Relaxed structures: Zr3PO

The P and O atoms of Zr3PO were arranged in different patterns on the sites that they share. All patterns used one cell of 20 atoms with 8 of these sites, and the atoms and the lattice relaxed.

Zr3PO (R-3), R-3 order with 25% unlike pairs, relaxed in r2SCAN (VASP):
{"group": "R-3", "cell": {"a": 5.923, "c": 17.174}, "sites": [["O", "6c", 0, 0, 0.3385], ["P", "6c", 0, 0, 0.1615], ["Zr", "18f", 0.0002, 0.3433, 0.9271]]}

Zr3PO (R-3), R-3 order with 25% unlike pairs, relaxed in PBEsol (VASP):
{"group": "R-3", "cell": {"a": 5.859, "c": 17.061}, "sites": [["O", "6c", 0, 0, 0.338], ["P", "6c", 0, 0, 0.1612], ["Zr", "18f", 0, 0.345, 0.9267]]}

Zr3PO (R3c), R3 order with 100% unlike pairs, relaxed in r2SCAN (VASP):
{"group": "R3c", "cell": {"a": 6.066, "c": 16.485}, "sites": [["O", "6a", 0, 0, 0.1562], ["P", "6a", 0, 0, 0.3437], ["Zr", "18b", 0.033, 0.3445, 0.25]]}

Zr3PO (R3c), R3 order with 100% unlike pairs, relaxed in PBEsol (VASP):
{"group": "R3c", "cell": {"a": 5.992, "c": 16.375}, "sites": [["O", "6a", 0, 0, 0.1578], ["P", "6a", 0, 0, 0.3457], ["Zr", "18b", 0.0366, 0.341, 0.2488]]}

Zr3PO (R-3), R-3 order with 62% unlike pairs, relaxed in r2SCAN (VASP):
{"group": "R-3", "cell": {"a": 5.949, "c": 34.249}, "sites": [["O", "6c", 0, 0, 0.0738], ["O", "6c", 0, 0, 0.3295], ["P", "6c", 0, 0, 0.1687], ["P", "6c", 0, 0, 0.4149], ["Zr", "18f", 0.0045, 0.3263, 0.963], ["Zr", "18f", 0.0101, 0.6491, 0.5479]]}

Zr3PO (R-3), R-3 order with 62% unlike pairs, relaxed in PBEsol (VASP):
{"group": "R-3", "cell": {"a": 5.893, "c": 34.013}, "sites": [["O", "6c", 0, 0, 0.1702], ["O", "6c", 0, 0, 0.4264], ["P", "6c", 0, 0, 0.0851], ["P", "6c", 0, 0, 0.3311], ["Zr", "18f", 0.004, 0.6774, 0.4631], ["Zr", "18f", 0.0114, 0.3634, 0.0482]]}

Zr3PO (R3), R3 order with 62% unlike pairs, relaxed in PBEsol (VASP):
{"group": "R3", "cell": {"a": 5.905, "c": 33.765}, "sites": [["O", "3a", 0, 0, 0.1733], ["O", "3a", 0, 0, 0.3264], ["O", "3a", 0, 0, 0.5768], ["O", "3a", 0, 0, 0.8339], ["P", "3a", 0, 0, 0.0839], ["P", "3a", 0, 0, 0.4229], ["P", "3a", 0, 0, 0.6683], ["P", "3a", 0, 0, 0.9188], ["Zr", "9b", 0.0016, 0.6547, 0.4659], ["Zr", "9b", 0.0076, 0.6399, 0.9548], ["Zr", "9b", 0.0106, 0.3411, 0.2067], ["Zr", "9b", 0.0322, 0.3466, 0.0378]]}
